Relaxed structures: GaAlNAs

In GaAlNAs, every Ga atom was replaced by B, Sc or Tl. Each began in the structure of GaAlNAs, and the atoms and the lattice relaxed within its symmetry.

GaAlNAs (R3m), relaxed in PBEsol (our DFT code):
{"group": "R3m", "cell": {"a": 3.54, "c": 35.961}, "sites": [["Al", "3a", 0, 0, 0.2571], ["Al", "3a", 0, 0, 0.4909], ["As", "3a", 0, 0, 0.1894], ["As", "3a", 0, 0, 0.689], ["Ga", "3a", 0, 0, 0.7572], ["Ga", "3a", 0, 0, 0.9913], ["N", "3a", 0, 0, 0.4384], ["N", "3a", 0, 0, 0.9367]]}

GaAlNAs (R3m), relaxed in BEEF-vdW (VASP):
{"group": "R3m", "cell": {"a": 3.605, "c": 36.399}, "sites": [["Al", "3a", 0, 0, 0.5086], ["Al", "3a", 0, 0, 0.7435], ["As", "3a", 0, 0, 0.3113], ["As", "3a", 0, 0, 0.8111], ["Ga", "3a", 0, 0, 0.0087], ["Ga", "3a", 0, 0, 0.2426], ["N", "3a", 0, 0, 0.0636], ["N", "3a", 0, 0, 0.5607]]}

GaAlNAs (R3m), relaxed in HISS (our DFT code):
{"group": "R3m", "cell": {"a": 3.539, "c": 35.505}, "sites": [["Al", "3a", 0, 0, 0.5085], ["Al", "3a", 0, 0, 0.7435], ["As", "3a", 0, 0, 0.3113], ["As", "3a", 0, 0, 0.8113], ["Ga", "3a", 0, 0, 0.008], ["Ga", "3a", 0, 0, 0.2434], ["N", "3a", 0, 0, 0.0628], ["N", "3a", 0, 0, 0.5613]]}

BAlNAs (R3m), unstable to distortion according to a learned potential, relaxed in PBEsol (our DFT code):
{"group": "R3m", "cell": {"a": 2.947, "c": 39.585}, "sites": [["Al", "3a", 0, 0, 0.2721], ["Al", "3a", 0, 0, 0.4685], ["As", "3a", 0, 0, 0.21], ["As", "3a", 0, 0, 0.6874], ["B", "3a", 0, 0, 0.7407], ["B", "3a", 0, 0, 0.9958], ["N", "3a", 0, 0, 0.4177], ["N", "3a", 0, 0, 0.9579]]}

BAlNAs (R3m), unstable to distortion according to a learned potential, relaxed in BEEF-vdW (VASP):
{"group": "R3m", "cell": {"a": 2.987, "c": 40.977}, "sites": [["Al", "3a", 0, 0, 0.2746], ["Al", "3a", 0, 0, 0.4647], ["As", "3a", 0, 0, 0.2142], ["As", "3a", 0, 0, 0.6868], ["B", "3a", 0, 0, 0.7384], ["B", "3a", 0, 0, 0.9963], ["N", "3a", 0, 0, 0.4157], ["N", "3a", 0, 0, 0.9593]]}

BAlNAs (R3m), unstable to distortion according to a learned potential, relaxed in r2SCAN (our DFT code):
{"group": "R3m", "cell": {"a": 2.966, "c": 40.787}, "sites": [["Al", "3a", 0, 0, 0.2748], ["Al", "3a", 0, 0, 0.4642], ["As", "3a", 0, 0, 0.2148], ["As", "3a", 0, 0, 0.6867], ["B", "3a", 0, 0, 0.7381], ["B", "3a", 0, 0, 0.9965], ["N", "3a", 0, 0, 0.4155], ["N", "3a", 0, 0, 0.9595]]}

BAlNAs (R3m), unstable to distortion according to a learned potential, relaxed in HISS (our DFT code):
{"group": "R3m", "cell": {"a": 2.944, "c": 40.068}, "sites": [["Al", "3a", 0, 0, 0.2742], ["Al", "3a", 0, 0, 0.4654], ["As", "3a", 0, 0, 0.2132], ["As", "3a", 0, 0, 0.6868], ["B", "3a", 0, 0, 0.7388], ["B", "3a", 0, 0, 0.9965], ["N", "3a", 0, 0, 0.4162], ["N", "3a", 0, 0, 0.9589]]}

BAlNAs (R3m), unstable to distortion according to a learned potential, relaxed in HSE06 (our DFT code):
{"group": "R3m", "cell": {"a": 2.946, "c": 39.763}, "sites": [["Al", "3a", 0, 0, 0.5324], ["Al", "3a", 0, 0, 0.7273], ["As", "3a", 0, 0, 0.3128], ["As", "3a", 0, 0, 0.7889], ["B", "3a", 0, 0, 0.0042], ["B", "3a", 0, 0, 0.2599], ["N", "3a", 0, 0, 0.0418], ["N", "3a", 0, 0, 0.5827]]}

ScAlNAs (R3m), unstable to distortion according to a learned potential, relaxed in BEEF-vdW (VASP):
{"group": "R3m", "cell": {"a": 3.657, "c": 38.085}, "sites": [["Al", "3a", 0, 0, 0.2526], ["Al", "3a", 0, 0, 0.4924], ["As", "3a", 0, 0, 0.1879], ["As", "3a", 0, 0, 0.6925], ["N", "3a", 0, 0, 0.4428], ["N", "3a", 0, 0, 0.9322], ["Sc", "3a", 0, 0, 0.7614], ["Sc", "3a", 0, 0, 0.9882]]}

ScAlNAs (R3m), unstable to distortion according to a learned potential, relaxed in r2SCAN (our DFT code):
{"group": "R3m", "cell": {"a": 3.637, "c": 37.6}, "sites": [["Al", "3a", 0, 0, 0.2522], ["Al", "3a", 0, 0, 0.4928], ["As", "3a", 0, 0, 0.1876], ["As", "3a", 0, 0, 0.6923], ["N", "3a", 0, 0, 0.4429], ["N", "3a", 0, 0, 0.9321], ["Sc", "3a", 0, 0, 0.7615], ["Sc", "3a", 0, 0, 0.9885]]}

ScAlNAs (R3m), unstable to distortion according to a learned potential, relaxed in HISS (our DFT code):
{"group": "R3m", "cell": {"a": 3.629, "c": 37.437}, "sites": [["Al", "3a", 0, 0, 0.507], ["Al", "3a", 0, 0, 0.7482], ["As", "3a", 0, 0, 0.3079], ["As", "3a", 0, 0, 0.8125], ["N", "3a", 0, 0, 0.0678], ["N", "3a", 0, 0, 0.5569], ["Sc", "3a", 0, 0, 0.0114], ["Sc", "3a", 0, 0, 0.2384]]}

ScAlNAs (R3m), unstable to distortion according to a learned potential, relaxed in HSE06 (our DFT code):
{"group": "R3m", "cell": {"a": 3.635, "c": 37.573}, "sites": [["Al", "3a", 0, 0, 0.2521], ["Al", "3a", 0, 0, 0.4928], ["As", "3a", 0, 0, 0.1876], ["As", "3a", 0, 0, 0.6923], ["N", "3a", 0, 0, 0.4428], ["N", "3a", 0, 0, 0.9323], ["Sc", "3a", 0, 0, 0.7617], ["Sc", "3a", 0, 0, 0.9885]]}

TlAlNAs (R3m), unstable to distortion according to a learned potential, relaxed in BEEF-vdW (VASP):
{"group": "R3m", "cell": {"a": 3.378, "c": 48.145}, "sites": [["Al", "3a", 0, 0, 0.246], ["Al", "3a", 0, 0, 0.4922], ["As", "3a", 0, 0, 0.1897], ["As", "3a", 0, 0, 0.7083], ["N", "3a", 0, 0, 0.4548], ["N", "3a", 0, 0, 0.9183], ["Tl", "3a", 0, 0, 0.7642], ["Tl", "3a", 0, 0, 0.9764]]}

TlAlNAs (R3m), unstable to distortion according to a learned potential, relaxed in r2SCAN (our DFT code):
{"group": "R3m", "cell": {"a": 3.339, "c": 47.223}, "sites": [["Al", "3a", 0, 0, 0.5073], ["Al", "3a", 0, 0, 0.7544], ["As", "3a", 0, 0, 0.2912], ["As", "3a", 0, 0, 0.8101], ["N", "3a", 0, 0, 0.0813], ["N", "3a", 0, 0, 0.5451], ["Tl", "3a", 0, 0, 0.025], ["Tl", "3a", 0, 0, 0.2357]]}

TlAlNAs (R3m), unstable to distortion according to a learned potential, relaxed in HISS (our DFT code):
{"group": "R3m", "cell": {"a": 3.31, "c": 47.122}, "sites": [["Al", "3a", 0, 0, 0.5082], ["Al", "3a", 0, 0, 0.7537], ["As", "3a", 0, 0, 0.2906], ["As", "3a", 0, 0, 0.8104], ["N", "3a", 0, 0, 0.0812], ["N", "3a", 0, 0, 0.5458], ["Tl", "3a", 0, 0, 0.0243], ["Tl", "3a", 0, 0, 0.2357]]}

TlAlNAs (R3m), unstable to distortion according to a learned potential, relaxed in HSE06 (our DFT code):
{"group": "R3m", "cell": {"a": 3.321, "c": 47.264}, "sites": [["Al", "3a", 0, 0, 0.5085], ["Al", "3a", 0, 0, 0.7531], ["As", "3a", 0, 0, 0.2916], ["As", "3a", 0, 0, 0.8102], ["N", "3a", 0, 0, 0.0809], ["N", "3a", 0, 0, 0.5461], ["Tl", "3a", 0, 0, 0.0231], ["Tl", "3a", 0, 0, 0.2364]]}

ScAlNAs (R3m), held on the lattice of GaAlNAs, relaxed in PBEsol (our DFT code):
{"group": "R3m", "cell": {"a": 3.54, "c": 35.961}, "sites": [["Al", "3a", 0, 0, 0.5079], ["Al", "3a", 0, 0, 0.7459], ["As", "3a", 0, 0, 0.3072], ["As", "3a", 0, 0, 0.8113], ["N", "3a", 0, 0, 0.0689], ["N", "3a", 0, 0, 0.5588], ["Sc", "3a", 0, 0, 0.0119], ["Sc", "3a", 0, 0, 0.2382]]}

ScAlNAs (R3m), held on the lattice of GaAlNAs, relaxed in BEEF-vdW (VASP):
{"group": "R3m", "cell": {"a": 3.604, "c": 36.402}, "sites": [["Al", "3a", 0, 0, 0.2534], ["Al", "3a", 0, 0, 0.4926], ["As", "3a", 0, 0, 0.1881], ["As", "3a", 0, 0, 0.6926], ["N", "3a", 0, 0, 0.4418], ["N", "3a", 0, 0, 0.9313], ["Sc", "3a", 0, 0, 0.762], ["Sc", "3a", 0, 0, 0.9883]]}

ScAlNAs (R3m), held on the lattice of GaAlNAs, relaxed in r2SCAN (our DFT code):
{"group": "R3m", "cell": {"a": 3.558, "c": 35.785}, "sites": [["Al", "3a", 0, 0, 0.5071], ["Al", "3a", 0, 0, 0.747], ["As", "3a", 0, 0, 0.3073], ["As", "3a", 0, 0, 0.8121], ["N", "3a", 0, 0, 0.0689], ["N", "3a", 0, 0, 0.5582], ["Sc", "3a", 0, 0, 0.0114], ["Sc", "3a", 0, 0, 0.2378]]}

ScAlNAs (R3m), held on the lattice of GaAlNAs, relaxed in HISS (our DFT code):
{"group": "R3m", "cell": {"a": 3.539, "c": 35.508}, "sites": [["Al", "3a", 0, 0, 0.507], ["Al", "3a", 0, 0, 0.7473], ["As", "3a", 0, 0, 0.3075], ["As", "3a", 0, 0, 0.8123], ["N", "3a", 0, 0, 0.0688], ["N", "3a", 0, 0, 0.5581], ["Sc", "3a", 0, 0, 0.0113], ["Sc", "3a", 0, 0, 0.2378]]}

ScAlNAs (R3m), held on the lattice of GaAlNAs, relaxed in HSE06 (our DFT code):
{"group": "R3m", "cell": {"a": 3.557, "c": 35.782}, "sites": [["Al", "3a", 0, 0, 0.5072], ["Al", "3a", 0, 0, 0.7471], ["As", "3a", 0, 0, 0.3074], ["As", "3a", 0, 0, 0.8122], ["N", "3a", 0, 0, 0.0687], ["N", "3a", 0, 0, 0.5583], ["Sc", "3a", 0, 0, 0.0115], ["Sc", "3a", 0, 0, 0.2377]]}
